Relaxed structures: NaPd3Ge2

In NaPd3Ge2, one Pd atom in 18 (site 2 of 2) was replaced by Cu, Ag or Au. All runs used one cell of 36 atoms, in which the atoms and the lattice relaxed.

NaPd3Ge2 (Imma), relaxed in r2SCAN:
{"group": "Imma", "cell": {"a": 7.294, "b": 9.994, "c": 5.809}, "sites": [["Ge", "8h", 0, 0.0787, 0.8136], ["Na", "4e", 0, 0.25, 0.2872], ["Pd", "4d", 0.25, 0.25, 0.75], ["Pd", "8f", 0.201, 0, 0.5]]}

NaPd3Ge2 (Imma), relaxed in PBEsol:
{"group": "Imma", "cell": {"a": 7.249, "b": 9.949, "c": 5.783}, "sites": [["Ge", "8h", 0, 0.0796, 0.1869], ["Na", "4e", 0, 0.25, 0.7131], ["Pd", "4c", 0.25, 0.25, 0.25], ["Pd", "8f", 0.202, 0, 0.5]]}

NaPd3Ge2 (Imma), relaxed in HSE06:
{"group": "Imma", "cell": {"a": 7.265, "b": 10.031, "c": 5.824}, "sites": [["Ge", "8h", 0, 0.0785, 0.3119], ["Na", "4e", 0, 0.25, 0.7885], ["Pd", "4c", 0.25, 0.25, 0.25], ["Pd", "8f", 0.2019, 0, 0]]}

Cu substituting for Pd (site 2 of 2) in NaPd3Ge2 (Imma), 1 in 18, relaxed in r2SCAN:
36
Lattice="-7.2819 0 0 0 -10.0207 0.0386 -3.641 4.9766 8.6535" pbc="T T T"
Pd -5.108 -5.01 0.019
Pd -2.165 -5.01 0.019
Cu -5.108 0 0
Pd -2.241 0 0
Ge -7.282 -9.24 1.078
Ge -7.279 -5.823 1.091
Na -3.611 -2.534 1.267
Pd -5.451 -7.555 1.403
Pd -1.84 -7.53 1.472
Na -7.28 -2.538 1.681
Ge -3.645 -5.813 1.834
Ge -3.657 0.772 1.821
Pd -5.819 -0.029 2.847
Pd -5.816 -5.035 2.916
Pd -1.466 -5.035 2.912
Pd -1.462 -0.015 2.87
Ge -3.64 -4.242 3.998
Ge -3.645 -0.812 3.965
Na -7.256 -7.54 4.135
Pd -1.82 -2.524 4.34
Pd -5.461 -2.52 4.352
Na -3.615 2.496 4.557
Ge -7.286 -4.232 4.727
Ge -7.281 -0.802 4.694
Pd -9.46 -5.015 5.845
Pd -5.103 -5.029 5.822
Pd -9.457 -0.009 5.776
Pd -5.107 -0.009 5.78
Ge -7.298 -5.816 6.871
Ge -7.286 0.769 6.858
Na -3.639 -2.506 7.011
Pd -5.481 2.486 7.22
Pd -9.092 2.511 7.289
Na -7.252 -2.51 7.425
Ge -3.638 0.779 7.601
Ge -3.641 4.196 7.614

Cu substituting for Pd (site 2 of 2) in NaPd3Ge2 (Imma), 1 in 18, relaxed in PBEsol:
36
Lattice="-7.2348 0 0 0 -9.9701 0.0319 -3.6174 4.9573 8.624" pbc="T T T"
Pd -5.079 -4.985 0.016
Pd -2.149 -4.985 0.016
Cu -5.077 0 0
Pd -2.212 0 0
Ge -7.235 -9.187 1.073
Ge -7.233 -5.797 1.086
Na -3.586 -2.516 1.26
Pd -5.421 -7.513 1.397
Pd -1.821 -7.491 1.46
Na -7.245 -2.521 1.669
Ge -3.622 -5.795 1.822
Ge -3.631 0.781 1.81
Pd -5.774 -0.026 2.84
Pd -5.773 -5.005 2.9
Pd -1.463 -5.006 2.897
Pd -1.46 -0.013 2.862
Ge -3.616 -4.209 3.981
Ge -3.62 -0.813 3.953
Na -7.208 -7.499 4.117
Pd -5.425 -2.504 4.33
Pd -1.807 -2.509 4.326
Na -3.59 2.486 4.539
Ge -7.237 -4.2 4.703
Ge -7.234 -0.804 4.675
Pd -9.391 -4.987 5.816
Pd -5.078 -4.999 5.794
Pd -9.39 -0.008 5.756
Pd -5.081 -0.007 5.758
Ge -7.249 -5.794 6.846
Ge -7.239 0.782 6.834
Na -3.627 -2.491 6.987
Pd -5.438 2.478 7.196
Pd -9.038 2.5 7.259
Na -7.204 -2.497 7.396
Ge -3.616 0.784 7.57
Ge -3.618 4.174 7.583

Cu substituting for Pd (site 2 of 2) in NaPd3Ge2 (Imma), 1 in 18, relaxed in HSE06:
36
Lattice="-7.2541 0 0 0 -10.0713 0.0357 -3.6271 5.0043 8.6723" pbc="T T T"
Pd -5.087 -5.036 0.018
Pd -2.162 -5.036 0.018
Cu -5.085 0 0
Pd -2.244 0 0
Ge -7.264 -9.303 1.089
Ge -7.25 -5.835 1.097
Na -3.591 -2.549 1.26
Pd -5.453 -7.593 1.418
Pd -1.813 -7.564 1.471
Na -7.252 -2.548 1.69
Ge -3.632 -5.853 1.828
Ge -3.635 0.797 1.829
Pd -5.788 -5.056 2.921
Pd -1.465 -5.054 2.914
Pd -5.787 -0.023 2.857
Pd -1.463 -0.017 2.882
Ge -3.624 -4.264 4.009
Ge -3.63 -0.814 3.981
Na -7.234 -7.578 4.126
Pd -9.065 -2.536 4.354
Pd -5.438 -2.531 4.354
Na -3.607 2.511 4.582
Ge -7.257 -4.253 4.727
Ge -7.251 -0.803 4.699
Pd -5.09 -5.05 5.826
Pd -9.415 -0.011 5.787
Pd -5.092 -0.013 5.794
Pd -9.414 -5.043 5.851
Ge -7.262 -5.864 6.879
Ge -7.259 0.786 6.88
Na -3.625 -2.519 7.018
Pd -5.441 2.497 7.237
Pd -9.08 2.526 7.29
Na -7.218 -2.518 7.448
Ge -3.623 0.768 7.611
Ge -3.637 4.236 7.619

Ag substituting for Pd (site 2 of 2) in NaPd3Ge2 (Imma), 1 in 18, relaxed in r2SCAN:
36
Lattice="-7.3186 0 0 0 -10.0433 -0.011 -3.6593 5.0314 8.7053" pbc="T T T"
Pd -5.395 -5.022 -0.005
Pd -1.933 -5.022 -0.005
Ag -5.502 0 0
Pd -1.826 0 0
Ge -7.323 -6.117 1.23
Na -3.587 -2.516 1.211
Ge -7.371 -8.799 1.322
Pd -5.155 -7.538 1.488
Pd -2.196 -7.502 1.518
Ge -3.676 -5.559 1.728
Na -7.327 -2.508 1.68
Ge -3.617 0.56 1.732
Pd -5.863 -5.012 2.894
Pd -1.462 -5.011 2.893
Pd -5.849 0.03 2.897
Pd -1.453 0.02 2.935
Ge -3.649 -4.198 3.971
Ge -3.66 -0.809 3.98
Na -7.333 -7.509 4.31
Pd -5.485 -2.503 4.34
Pd -9.144 -2.509 4.355
Na -3.674 2.497 4.385
Ge -7.32 -4.203 4.715
Ge -7.308 -0.814 4.724
Pd -9.509 -5.042 5.797
Pd -5.112 -5.032 5.759
Pd -9.523 0 5.8
Pd -5.121 -0.001 5.801
Ge -7.276 -5.572 6.963
Na -3.668 -2.504 7.014
Ge -7.335 0.547 6.966
Pd -8.814 2.526 7.207
Pd -5.856 2.49 7.177
Ge -3.712 3.787 7.372
Na -7.246 -2.496 7.484
Ge -3.663 1.105 7.464

Ag substituting for Pd (site 2 of 2) in NaPd3Ge2 (Imma), 1 in 18, relaxed in PBEsol:
36
Lattice="-7.2748 0 0 0 -9.9973 -0.0125 -3.6374 5.0097 8.6627" pbc="T T T"
Pd -5.344 -4.999 -0.006
Pd -1.943 -4.999 -0.006
Ag -5.415 0 0
Pd -1.864 0 0
Ge -7.279 -6.073 1.203
Na -3.579 -2.502 1.21
Ge -7.322 -8.797 1.278
Pd -5.141 -7.501 1.475
Pd -2.162 -7.468 1.497
Ge -3.653 -5.544 1.723
Na -7.287 -2.49 1.665
Ge -3.597 0.573 1.741
Pd -5.824 -4.983 2.874
Pd -1.459 -4.984 2.872
Pd -5.812 0.023 2.877
Pd -1.446 0.012 2.912
Ge -3.628 -4.171 3.954
Ge -3.639 -0.814 3.968
Na -7.277 -7.48 4.265
Pd -9.09 -2.497 4.334
Pd -5.453 -2.491 4.316
Na -3.64 2.492 4.385
Ge -7.277 -4.174 4.682
Ge -7.265 -0.816 4.696
Pd -5.083 -4.999 5.739
Pd -9.449 -5.011 5.773
Pd -9.461 -0.004 5.777
Pd -5.097 -0.004 5.778
Ge -7.235 -5.561 6.91
Ge -7.291 0.557 6.927
Na -3.649 -2.497 6.985
Pd -8.779 2.513 7.176
Pd -5.8 2.48 7.153
Na -7.217 -2.485 7.44
Ge -3.641 1.085 7.447
Ge -3.685 3.809 7.372

Ag substituting for Pd (site 2 of 2) in NaPd3Ge2 (Imma), 1 in 18, relaxed in HSE06:
36
Lattice="-7.2963 0 0 0 -10.0779 -0.0103 -3.6482 5.0482 8.7279" pbc="T T T"
Pd -5.376 -5.039 -0.005
Pd -1.937 -5.039 -0.005
Ag -5.466 0 0
Pd -1.834 0 0
Ge -7.302 -6.128 1.239
Na -3.578 -2.525 1.198
Ge -7.35 -8.839 1.331
Pd -5.146 -7.565 1.497
Pd -2.181 -7.527 1.526
Ge -3.667 -5.592 1.732
Na -7.307 -2.513 1.694
Ge -3.601 0.579 1.753
Pd -5.845 -5.036 2.905
Pd -1.464 -5.033 2.903
Pd -5.829 0.035 2.909
Pd -1.447 0.026 2.949
Ge -3.637 -4.217 3.983
Ge -3.65 -0.811 3.998
Na -7.307 -7.537 4.312
Pd -9.116 -2.518 4.367
Pd -5.468 -2.512 4.35
Na -3.659 2.508 4.405
Ge -7.298 -4.219 4.72
Ge -7.286 -0.813 4.735
Pd -9.477 -5.065 5.809
Pd -5.096 -5.055 5.769
Pd -9.493 0.006 5.813
Pd -5.112 0.003 5.814
Ge -7.249 -5.609 6.965
Na -3.659 -2.517 7.023
Ge -7.315 0.563 6.985
Pd -8.794 2.536 7.221
Pd -5.829 2.497 7.191
Ge -3.701 3.81 7.387
Na -7.226 -2.505 7.519
Ge -3.654 1.098 7.479

Au substituting for Pd (site 2 of 2) in NaPd3Ge2 (Imma), 1 in 18, relaxed in r2SCAN:
36
Lattice="-7.298 0 0 0 -10.0398 0.0076 -3.649 5.0133 8.7262" pbc="T T T"
Pd -5.086 -5.02 0.004
Pd -2.21 -5.02 0.004
Au -5.043 0 0
Pd -2.219 0 0
Ge -7.328 -9.329 1.11
Ge -7.294 -5.709 1.09
Na -3.601 -2.536 1.275
Pd -5.637 -7.526 1.446
Pd -1.674 -7.513 1.427
Na -7.291 -2.515 1.668
Ge -3.653 -5.913 1.808
Ge -3.622 0.953 1.879
Pd -5.811 -5.011 2.923
Pd -1.492 -5.007 2.912
Pd -5.815 0.008 2.925
Pd -1.491 -0.021 2.924
Ge -3.65 -4.236 3.99
Ge -3.655 -0.798 4.001
Na -7.337 -7.541 4.117
Pd -9.121 -2.519 4.378
Pd -5.472 -2.508 4.356
Na -3.688 2.514 4.617
Ge -7.304 -4.229 4.733
Ge -7.299 -0.791 4.744
Pd -9.464 -5.035 5.808
Pd -5.14 -5.005 5.81
Pd -9.46 -0.015 5.811
Pd -5.141 -0.019 5.822
Ge -7.271 -5.979 6.855
Ge -7.302 0.887 6.926
Na -3.642 -2.511 7.066
Pd -9.286 2.5 7.288
Pd -5.323 2.487 7.307
Na -7.25 -2.49 7.459
Ge -3.645 0.682 7.644
Ge -3.679 4.302 7.624

Au substituting for Pd (site 2 of 2) in NaPd3Ge2 (Imma), 1 in 18, relaxed in PBEsol:
36
Lattice="-7.2522 0 0 0 -9.9891 0.0044 -3.6261 4.9907 8.6933" pbc="T T T"
Pd -5.061 -4.995 0.002
Pd -2.189 -4.995 0.002
Au -5.015 0 0
Pd -2.206 0 0
Ge -7.284 -9.286 1.106
Ge -7.248 -5.677 1.09
Na -3.577 -2.523 1.269
Pd -5.609 -7.489 1.446
Pd -1.654 -7.474 1.429
Na -7.246 -2.501 1.655
Ge -3.631 -5.901 1.794
Ge -3.599 0.967 1.869
Pd -5.764 -4.986 2.911
Pd -1.494 -4.983 2.901
Pd -5.769 0.009 2.915
Pd -1.49 -0.017 2.916
Ge -3.627 -4.203 3.977
Ge -3.633 -0.799 3.989
Na -7.287 -7.502 4.104
Pd -5.44 -2.494 4.339
Pd -9.066 -2.504 4.359
Na -3.66 2.504 4.594
Ge -7.259 -4.199 4.708
Ge -7.253 -0.795 4.721
Pd -9.396 -5.008 5.783
Pd -5.116 -4.981 5.782
Pd -9.39 -0.012 5.787
Pd -5.12 -0.016 5.797
Ge -7.225 -5.965 6.829
Ge -7.257 0.903 6.903
Na -3.62 -2.497 7.043
Pd -9.235 2.491 7.251
Pd -5.28 2.476 7.268
Na -7.203 -2.475 7.429
Ge -3.622 0.678 7.607
Ge -3.658 4.287 7.592

Au substituting for Pd (site 2 of 2) in NaPd3Ge2 (Imma), 1 in 18, relaxed in HSE06:
36
Lattice="-7.2704 0 0 0 -10.0906 0.0074 -3.6352 5.0388 8.7397" pbc="T T T"
Pd -5.074 -5.045 0.004
Pd -2.195 -5.045 0.004
Au -5.035 0 0
Pd -2.21 0 0
Ge -7.305 -9.368 1.115
Ge -7.267 -5.746 1.096
Na -3.58 -2.554 1.27
Pd -5.605 -7.566 1.442
Pd -1.68 -7.551 1.431
Na -7.26 -2.529 1.679
Ge -3.64 -5.929 1.806
Ge -3.608 0.941 1.877
Pd -5.786 -5.037 2.925
Pd -1.49 -5.033 2.914
Pd -5.792 0.007 2.924
Pd -1.486 -0.018 2.928
Ge -3.637 -4.258 4.006
Ge -3.644 -0.8 4.018
Na -7.301 -7.579 4.11
Pd -9.09 -2.53 4.38
Pd -5.454 -2.522 4.367
Na -3.666 2.527 4.637
Ge -7.279 -4.252 4.729
Ge -7.272 -0.794 4.741
Pd -9.427 -5.059 5.823
Pd -5.121 -5.034 5.819
Pd -9.421 -0.014 5.822
Pd -5.126 -0.019 5.834
Ge -7.244 -5.993 6.87
Ge -7.276 0.877 6.942
Na -3.625 -2.523 7.068
Pd -9.24 2.514 7.305
Pd -5.315 2.499 7.316
Na -7.215 -2.498 7.477
Ge -3.67 4.316 7.632
Ge -3.632 0.694 7.651
